Tetragonal Hg4SeTe3 from first principles

The starting structure is that of HgTe (F-43m), with 1/4 of the Te replaced by Se in one ordered arrangement.

Structure relaxed by PBEsol in the program VASP. Relaxed separately: the machine-learned potential MACE-MPA-0 and r2SCAN (VASP).

Computing times, on virtual CPUs of a shared server
Method | k-points | Work | Runs | Total CPU time
PBEsol (VASP) | 5×5×2 or 6×6×2 | 5 cells of 8 atoms, relaxed, some with phonons and elastic constants | 133 | 3 h
r2SCAN (VASP) | 5×5×2 | 2 cells of 8 atoms, relaxed, some with phonons and elastic constants | 52 | 5.8 h
HSE03 (VASP) | 3×3×1 | 5 cells of 8 atoms, fixed geometry | 5 | 13 min
MACE-MPA-0 | n/a | 5 cells of 8 atoms, relaxed, some with phonons and elastic constants | 165 | 1.5 min
This crystal was computed as one of a series. A total includes any relaxation, mostly from another method's geometry, and further runs for band edges, spin states, other properties or references, whose cells and meshes can differ.

The crystal is tetragonal (P-4m2). Its primitive cell in POSCAR format:
Hg4SeTe3
1.0
4.5624 0 0
0 4.5624 0
0 0 12.7545
Se Te Hg
1 3 4
Direct
0.5 0.5 0
0 0 0.2416
0 0 0.7584
0.5 0.5 0.5
0.5 0 0.6294
0 0.5 0.3706
0.5 0 0.1132
0 0.5 0.8868

Property | Method and value
Formation energy (eV/atom) | PBEsol gives −0.148, MACE-MPA-0 gives −0.192, r2SCAN gives −0.195
Volume per atom (Å³) | PBEsol gives 33.19, MACE-MPA-0 gives 35.56, r2SCAN gives 34.06
Bulk modulus (GPa) | PBEsol gives 44, MACE-MPA-0 gives 37, r2SCAN gives 42
Shear modulus (GPa) | PBEsol gives 14, MACE-MPA-0 gives 14, r2SCAN gives 13
Debye temperature from elasticity (K) | PBEsol gives 137, MACE-MPA-0 gives 140, r2SCAN gives 134
Highest TO phonon at Γ (cm⁻¹) | PBEsol gives 148, MACE-MPA-0 gives 142, r2SCAN gives 147

It has no band gap in PBEsol. The force field Stillinger-Weber disagrees on the highest TO phonon at Γ, giving 202 cm⁻¹.

At 0 K, PBEsol finds no imaginary vibration at the zone centre.